Computed properties of Ag3Zn2 (P-3m1)

This crystal was derived from Ag3Al2 (P-3m1) by replacing Al by Zn.

How was it computed?
We optimised the atoms and lattice with plane-wave r2SCAN, keeping the symmetry. For comparison we relaxed it with the hybrid HSE06, PBEsol and the machine-learned potential PET-OMat-S.

Computing times, on virtual CPUs of a shared AMD EPYC server
Method | k-points | One run
r2SCAN | 9×9×7 | 36 s on 1 CPU
PBEsol | 9×9×7 | 26 s on 1 CPU
r2SCAN+SOC | 9×9×7 | 69 s on 1 CPU
HISS | 7×7×6 | 27 s on 4 CPUs
HSE06 | 7×7×6 | 24 s on 4 CPUs
PET-OMat-S | n/a | under 1 s on 1 CPU
One run is the wall time to compute the 5-atom cell from scratch, at fixed geometry with those k-points, plus any analysis of its bands, orbitals and charges, which differs between methods.

A machine-learned potential finds that this structure, once disturbed, distorts and gains at least 100 meV per atom. HSE06 tends to make a metal's bands too wide and its moments too large, so a GGA is often nearer to measurement. The density of states is a broadened average over interpolated bands, and can be 20% or more from the value at the Fermi level itself.

Where are the atoms?
The crystal is trigonal (P-3m1). Its primitive cell in extended XYZ format, in Å:
5
Lattice="4.3593 0 0 -2.1796 3.7752 0 0 0 5.3066" pbc="T T T"
Zn 0 2.517 4.476
Zn 2.18 1.258 0.831
Ag 0 0 0
Ag 0 2.517 1.862
Ag 2.18 1.258 3.445

What does the calculation predict?
Property | Method and value
Formation energy (eV/atom) | r2SCAN gives 0.086, HSE06 gives 0.082, PBEsol gives 0.078, PET-OMat-S gives 0.053
Volume per atom (Å³) | r2SCAN gives 17.47, HSE06 gives 18.21, PBEsol gives 17.00, PET-OMat-S gives 18.24
Bulk modulus (GPa) | HSE06 gives 71, PBEsol gives 96
Density of states at E_F (states/eV per atom) | r2SCAN gives 0.31, HSE06 gives 0.30, PBEsol gives 0.32
Highest phonon at Γ (cm⁻¹) | r2SCAN gives 187, HSE06 gives 176, PBEsol gives 195, PET-OMat-S gives 170

It has no band gap in r2SCAN, and the states at the Fermi level are mainly Ag s, Zn p and Ag p. It has none in HISS or HSE06 either.

What is known of its stability?
At 0 K, r2SCAN finds no imaginary vibration at the zone centre, though PET-OMat-S finds almost no stiffness against one strain. In r2SCAN it is unstable against its elements.